Relaxed structures: MgCd2Zn2O5

In MgCd2Zn2O5, one Zn atom in 6 (site 2 of 2) was replaced by Fe, Ga or Hg. All runs used one cell of 30 atoms, in which the atoms and the lattice relaxed.

MgCd2Zn2O5 (Cm), relaxed in r2SCAN (our DFT code):
{"group": "Cm", "cell": {"a": 11.105, "b": 3.337, "c": 8.291, "beta": 119.24}, "sites": [["Cd", "2a", 0.0914, 0.5, 0.3912], ["Cd", "2a", 0.4072, 0, 0.6027], ["Mg", "2a", 0.2876, 0.5, 0.1811], ["O", "2a", 0.0241, 0, 0.7787], ["O", "2a", 0.0947, 0.5, 0.1302], ["O", "2a", 0.2003, 0, 0.5746], ["O", "2a", 0.3082, 0.5, 0.956], ["O", "2a", 0.3721, 0, 0.3178], ["Zn", "2a", 0.2146, 0, 0.8192], ["Zn", "2a", 0.4999, 0.5, 0.9985]]}

MgCd2Zn2O5 (Cm), relaxed in SOGGA11 (VASP):
{"group": "Cm", "cell": {"a": 11.333, "b": 3.399, "c": 8.447, "beta": 119.83}, "sites": [["Cd", "2a", 0.0885, 0.5, 0.3877], ["Cd", "2a", 0.408, 0, 0.6038], ["Mg", "2a", 0.2871, 0.5, 0.1813], ["O", "2a", 0.0265, 0, 0.7809], ["O", "2a", 0.0959, 0.5, 0.1298], ["O", "2a", 0.1998, 0, 0.5737], ["O", "2a", 0.309, 0.5, 0.9598], ["O", "2a", 0.3695, 0, 0.316], ["Zn", "2a", 0.2167, 0, 0.8189], ["Zn", "2a", 0.499, 0.5, 0.998]]}

Fe substituting for Zn (site 2 of 2) in MgCd2Zn2O5 (Cm), 1 in 6, spin-polarized, relaxed in r2SCAN (our DFT code):
30
Lattice="5.5576 -5.003 -0.0131 5.5576 5.003 -0.0131 -4.0588 0 7.2821" pbc="T T T"
Zn 5.535 -1.67 -0.006
Zn 11.093 0.003 -0.019
O 7.539 -1.729 0.328
O 1.981 0.061 0.342
O 7.509 1.668 0.308
Zn 2.455 -1.688 1.328
Zn 8.012 0.02 1.315
Fe 2.444 1.668 1.301
O 4.403 -1.655 1.598
O 9.96 -0.013 1.585
O 4.314 1.668 1.569
Cd 4.949 -3.335 2.888
Cd 4.977 -0.002 2.906
Cd 4.977 3.337 2.906
O 1.639 1.668 2.995
O 1.601 -1.661 3.074
O 7.158 -0.007 3.061
Cd 2.066 -3.335 4.417
Cd 2.06 -0.005 4.42
Cd 2.06 3.34 4.42
O 4.22 -3.335 4.96
O 4.194 0.004 4.969
O 4.194 3.332 4.969
Mg 4.605 -1.664 5.928
Mg -0.952 -0.004 5.941
Mg 4.593 1.668 5.95
O 0.979 -3.335 6.328
O 0.982 -0.001 6.331
O 0.982 3.336 6.331
Zn 1.503 1.668 7.264

Fe substituting for Zn (site 2 of 2) in MgCd2Zn2O5 (Cm), 1 in 6, spin-polarized, relaxed in PBEsol (our DFT code):
30
Lattice="5.5488 -5.0006 -0.0143 5.5488 5.0006 -0.0143 -4.0541 0 7.2521" pbc="T T T"
Zn 5.535 -1.671 -0.007
Zn 11.083 0.004 -0.021
O 7.524 -1.72 0.335
O 1.975 0.053 0.35
O 7.497 1.667 0.313
Zn 2.451 -1.685 1.327
Zn 8 0.018 1.313
Fe 2.439 1.667 1.295
O 4.398 -1.655 1.595
O 9.947 -0.012 1.581
O 4.309 1.667 1.561
Cd 4.949 -3.334 2.873
Cd 4.966 0.002 2.888
Cd 4.966 3.332 2.888
O 1.635 1.667 2.99
O 1.591 -1.661 3.068
O 7.139 -0.006 3.054
Cd 2.063 -3.334 4.395
Cd 2.054 -0.004 4.398
Cd 2.054 3.338 4.398
O 4.206 -3.334 4.927
O 4.18 0.004 4.934
O 4.18 3.33 4.934
Mg 4.594 -1.663 5.9
Mg -0.955 -0.004 5.914
Mg 4.582 1.667 5.918
O 0.982 -3.334 6.298
O 0.985 -0.002 6.303
O 0.985 3.336 6.303
Zn 1.501 1.667 7.232

Fe substituting for Zn (site 2 of 2) in MgCd2Zn2O5 (Cm), 1 in 6, spin-polarized, relaxed in SOGGA11 (VASP):
30
Lattice="5.6631 -5.0942 -0.0434 5.6631 5.0942 -0.0434 -4.1755 0 7.3845" pbc="T T T"
Zn 5.659 -5.086 -0.031
Zn 5.659 -1.706 -0.031
Zn 5.67 1.698 -0.044
O 7.657 1.698 0.247
O 7.692 -1.758 0.267
O 2.029 0.059 0.311
Zn 2.464 -1.715 1.335
Zn 8.127 0.017 1.291
Fe 2.46 1.698 1.299
O 10.122 -0.015 1.528
O 4.361 1.698 1.545
O 4.459 -1.683 1.571
Cd 5.023 -3.396 2.873
Cd 5.034 -0.002 2.906
Cd 5.034 3.398 2.906
O 1.658 1.698 3.019
O 1.602 -1.692 3.109
O 7.265 -0.006 3.066
Cd 2.103 -3.396 4.474
Cd 2.094 -0.006 4.477
Cd 2.094 3.402 4.477
O 4.302 -3.396 4.998
O 4.27 0.001 5.021
O 4.27 3.395 5.021
Mg 4.674 -1.699 5.973
Mg -0.99 0.001 6.016
Mg 4.656 1.698 5.995
O 0.952 -3.396 6.391
O 0.96 -0.003 6.398
O 0.96 3.4 6.398

Fe substituting for Zn (site 2 of 2) in MgCd2Zn2O5 (Cm), 1 in 6, spin-polarized, relaxed in HSE06 (our DFT code):
30
Lattice="5.5716 -5.0154 -0.0087 5.5716 5.0154 -0.0087 -4.0633 0 7.2889" pbc="T T T"
Zn 5.539 -1.677 -0.005
Zn 11.111 0.005 -0.013
O 7.564 -1.748 0.34
O 1.992 0.077 0.348
O 7.529 1.672 0.316
Zn 2.469 -1.695 1.344
Zn 8.041 0.023 1.336
Fe 2.462 1.672 1.308
O 4.422 -1.66 1.619
O 9.994 -0.012 1.61
O 4.326 1.672 1.587
Cd 4.978 -3.344 2.895
Cd 4.998 -0.004 2.917
Cd 4.998 3.348 2.917
O 1.653 1.672 2.997
O 1.601 -1.667 3.092
O 7.173 -0.005 3.083
Cd 2.076 -3.344 4.424
Cd 2.071 -0.006 4.424
Cd 2.071 3.349 4.424
O 4.227 -3.344 4.959
O 4.199 0.002 4.973
O 4.199 3.342 4.973
Mg 4.62 -1.67 5.93
Mg -0.952 -0.002 5.939
Mg 4.601 1.672 5.954
O 0.978 -3.344 6.327
O 0.986 -0.003 6.331
O 0.986 3.346 6.331
Zn 1.509 1.672 7.267

Ga substituting for Zn (site 2 of 2) in MgCd2Zn2O5 (Cm), 1 in 6, relaxed in r2SCAN (our DFT code):
30
Lattice="5.5564 -4.9949 -0.0097 5.5564 4.9949 -0.0097 -4.0535 0 7.2743" pbc="T T T"
Zn 5.538 -1.671 -0.005
Zn 11.094 0.006 -0.014
Zn 5.555 1.665 -0.009
O 7.547 -1.764 0.346
O 7.504 1.665 0.318
O 1.99 0.099 0.355
Zn 2.453 -1.679 1.33
Zn 8.01 0.014 1.32
Ga 2.454 1.665 1.314
O 4.399 -1.649 1.595
O 9.956 -0.016 1.585
O 4.3 1.665 1.575
Cd 4.953 -3.33 2.879
Cd 4.971 -0.001 2.91
Cd 4.971 3.331 2.91
O 1.64 1.665 2.975
O 1.595 -1.66 3.071
O 7.151 -0.005 3.061
Cd 2.074 -3.33 4.412
Cd 2.063 0 4.409
Cd 2.063 3.33 4.409
O 4.228 -3.33 4.953
O 4.192 0 4.977
O 4.192 3.33 4.977
Mg 4.613 -1.665 5.93
Mg -0.944 0 5.939
Mg 4.593 1.665 5.953
O 0.981 -3.33 6.318
O 0.993 -0.003 6.323
O 0.993 3.333 6.323

Ga substituting for Zn (site 2 of 2) in MgCd2Zn2O5 (Cm), 1 in 6, relaxed in PBEsol (our DFT code):
30
Lattice="5.5507 -4.9955 -0.0109 5.5507 4.9955 -0.0109 -4.051 0 7.2507" pbc="T T T"
Zn 5.536 -1.672 -0.008
Zn 11.087 0.007 -0.019
O 7.537 -1.759 0.348
O 7.495 1.665 0.322
O 1.986 0.093 0.359
Zn 2.451 -1.679 1.329
Zn 8.002 0.014 1.318
Ga 2.45 1.665 1.319
O 4.397 -1.65 1.59
O 9.947 -0.016 1.579
O 4.305 1.665 1.575
Cd 4.946 -3.33 2.867
Cd 4.966 -0.003 2.898
Cd 4.966 3.334 2.898
O 1.628 1.665 2.982
O 1.587 -1.661 3.066
O 7.138 -0.004 3.055
Cd 2.071 -3.33 4.394
Cd 2.061 -0.004 4.392
Cd 2.061 3.334 4.392
O 4.216 -3.33 4.925
O 4.182 0.001 4.947
O 4.182 3.329 4.947
Mg 4.605 -1.665 5.903
Mg -0.946 0 5.914
Mg 4.586 1.665 5.927
O 0.986 -3.33 6.293
O 0.996 -0.003 6.3
O 0.996 3.334 6.3
Zn 1.501 1.665 7.238

Ga substituting for Zn (site 2 of 2) in MgCd2Zn2O5 (Cm), 1 in 6, relaxed in SOGGA11 (VASP):
30
Lattice="5.6705 -5.0855 -0.0413 5.6705 5.0855 -0.0413 -4.178 0 7.375" pbc="T T T"
Zn 5.667 -5.072 -0.034
Zn 5.667 -1.708 -0.034
O 7.715 -1.816 0.287
O 2.045 0.12 0.329
O 7.66 1.695 0.258
Zn 2.465 -1.708 1.343
Zn 8.136 0.013 1.302
Ga 2.49 1.695 1.313
O 10.127 -0.022 1.519
O 4.456 -1.673 1.56
O 4.358 1.695 1.555
Cd 5.033 -3.39 2.853
Cd 5.029 -0.008 2.918
Cd 5.029 3.398 2.918
O 1.663 1.695 2.984
O 1.587 -1.693 3.103
O 7.258 -0.002 3.062
Cd 2.121 -3.39 4.466
Cd 2.101 -0.004 4.456
Cd 2.101 3.394 4.456
O 4.323 -3.39 4.982
O 4.268 -0.003 5.035
O 4.268 3.393 5.035
Mg 4.692 -1.703 5.97
Mg -0.979 0.008 6.012
Mg 4.662 1.695 6.001
O 0.954 -3.39 6.375
O 0.974 -0.006 6.385
O 0.974 3.396 6.385
Zn 1.496 1.695 7.332

Ga substituting for Zn (site 2 of 2) in MgCd2Zn2O5 (Cm), 1 in 6, relaxed in HSE06 (our DFT code):
30
Lattice="5.5688 -5.0069 -0.0042 5.5688 5.0069 -0.0042 -4.0554 0 7.2804" pbc="T T T"
Zn 5.541 -1.678 0
Zn 11.11 0.009 -0.004
O 7.523 1.669 0.326
O 7.567 -1.774 0.355
O 1.998 0.105 0.359
Zn 2.466 -1.684 1.346
Zn 8.035 0.015 1.342
Ga 2.468 1.669 1.319
O 4.417 -1.656 1.619
O 9.986 -0.013 1.614
O 4.315 1.669 1.59
Cd 4.986 -3.338 2.889
Cd 4.99 -0.001 2.918
Cd 4.99 3.339 2.918
O 1.654 1.669 2.984
O 1.595 -1.667 3.092
O 7.164 -0.002 3.088
Cd 2.083 -3.338 4.421
Cd 2.076 -0.002 4.412
Cd 2.076 3.34 4.412
O 4.232 -3.338 4.952
O 4.199 -0.002 4.979
O 4.199 3.34 4.979
Mg 4.626 -1.672 5.934
Mg -0.943 0.003 5.939
Mg 4.601 1.669 5.957
O 0.981 -3.338 6.318
O 0.997 -0.005 6.322
O 0.997 3.343 6.322
Zn 1.509 1.669 7.268

Hg substituting for Zn (site 2 of 2) in MgCd2Zn2O5 (Cm), 1 in 6, relaxed in r2SCAN (our DFT code):
30
Lattice="5.6018 -5.0585 -0.0067 5.6018 5.0585 -0.0067 -4.0826 0 7.2897" pbc="T T T"
O 7.496 -1.485 0.193
O 1.895 -0.201 0.2
O 7.595 1.686 0.266
Zn 2.469 -1.741 1.311
Zn 8.071 0.055 1.305
Hg 2.439 1.686 1.323
O 4.428 -1.699 1.612
O 10.03 0.013 1.605
O 4.673 1.686 1.672
Cd 4.942 -3.372 2.923
Cd 5.095 -0.056 2.886
Cd 5.095 3.428 2.886
O 1.687 -1.671 3.108
O 7.289 -0.015 3.101
O 1.488 1.686 3.337
Cd 2.05 -3.372 4.439
Cd 2.128 -0.036 4.498
Cd 2.128 3.408 4.498
O 4.285 0.009 4.925
O 4.285 3.363 4.925
O 4.184 -3.372 4.99
Mg 4.619 -1.676 5.919
Mg -0.983 -0.01 5.925
Mg 4.649 1.686 5.923
O 0.982 -3.372 6.346
O 0.941 0.018 6.341
O 0.941 3.354 6.341
Zn 1.454 -1.663 7.276
Zn 7.056 -0.023 7.269
Zn 1.545 1.686 7.255

Hg substituting for Zn (site 2 of 2) in MgCd2Zn2O5 (Cm), 1 in 6, relaxed in PBEsol (our DFT code):
30
Lattice="5.596 -5.0579 -0.0085 5.596 5.0579 -0.0085 -4.0808 0 7.2631" pbc="T T T"
O 7.489 -1.485 0.201
O 1.893 -0.201 0.209
O 7.587 1.686 0.275
Zn 2.467 -1.741 1.314
Zn 8.063 0.055 1.306
Hg 2.443 1.686 1.308
O 4.424 -1.698 1.608
O 10.02 0.012 1.6
O 4.666 1.686 1.665
Cd 4.945 -3.372 2.905
Cd 5.085 -0.054 2.875
Cd 5.085 3.426 2.875
O 1.674 -1.672 3.102
O 7.27 -0.014 3.094
O 1.49 1.686 3.316
Cd 2.049 -3.372 4.419
Cd 2.122 -0.034 4.473
Cd 2.122 3.406 4.473
O 4.269 0.009 4.899
O 4.269 3.363 4.899
O 4.176 -3.372 4.958
Mg 4.611 -1.677 5.89
Mg -0.985 -0.009 5.899
Mg 4.64 1.686 5.897
O 0.985 -3.372 6.322
O 0.946 0.018 6.315
O 0.946 3.354 6.315
Zn 1.454 -1.663 7.247
Zn 7.05 -0.023 7.239
Zn 1.546 1.686 7.225

Hg substituting for Zn (site 2 of 2) in MgCd2Zn2O5 (Cm), 1 in 6, relaxed in SOGGA11 (VASP):
30
Lattice="5.7071 -5.1363 -0.0224 5.7071 5.1363 -0.0224 -4.1797 0 7.4361" pbc="T T T"
O 7.658 -1.515 0.147
O 1.951 -0.197 0.169
O 7.748 1.712 0.214
Zn 2.506 -1.771 1.321
Zn 8.213 0.059 1.299
Hg 2.4 1.712 1.392
O 4.506 -1.717 1.613
O 10.213 0.005 1.59
O 4.711 1.712 1.673
Cd 5.199 -0.047 2.915
Cd 5.199 3.471 2.915
Cd 4.968 -3.424 2.963
O 7.441 -0.018 3.137
O 1.734 -1.694 3.16
O 1.469 1.712 3.417
Cd 2.071 -3.424 4.543
Cd 2.173 -0.036 4.605
Cd 2.173 3.46 4.605
O 4.377 0.014 5.006
O 4.377 3.41 5.006
O 4.254 -3.424 5.086
Mg 4.692 -1.698 6.004
Mg -1.015 -0.015 6.026
Mg 4.734 1.712 6.017
O 0.97 -3.424 6.473
O 0.924 0.024 6.452
O 0.924 3.4 6.452
Zn 1.481 -1.674 7.409
Zn 7.188 -0.038 7.387
Zn 1.558 1.712 7.407

Hg substituting for Zn (site 2 of 2) in MgCd2Zn2O5 (Cm), 1 in 6, relaxed in HSE06 (our DFT code):
30
Lattice="5.6174 -5.0753 -0.0092 5.6174 5.0753 -0.0092 -4.0973 0 7.2832" pbc="T T T"
O 7.524 -1.506 0.197
O 1.906 -0.186 0.206
O 7.616 1.692 0.268
Zn 2.482 -1.742 1.318
Zn 8.099 0.05 1.309
Hg 2.455 1.692 1.307
O 4.449 -1.701 1.626
O 10.066 0.01 1.617
O 4.671 1.692 1.676
Cd 4.979 -3.384 2.914
Cd 5.11 -0.046 2.884
Cd 5.11 3.43 2.884
O 1.678 -1.679 3.119
O 7.296 -0.012 3.11
O 1.507 1.692 3.316
Cd 2.066 -3.384 4.433
Cd 2.127 -0.029 4.482
Cd 2.127 3.412 4.482
O 4.278 0.01 4.912
O 4.278 3.373 4.912
O 4.195 -3.384 4.971
Mg 4.626 -1.679 5.904
Mg -0.991 -0.013 5.913
Mg 4.653 1.692 5.913
O 0.976 -3.384 6.327
O 0.939 0.016 6.321
O 0.939 3.368 6.321
Zn 1.54 1.692 7.249
Zn 1.452 -1.668 7.267
Zn 7.069 -0.024 7.258
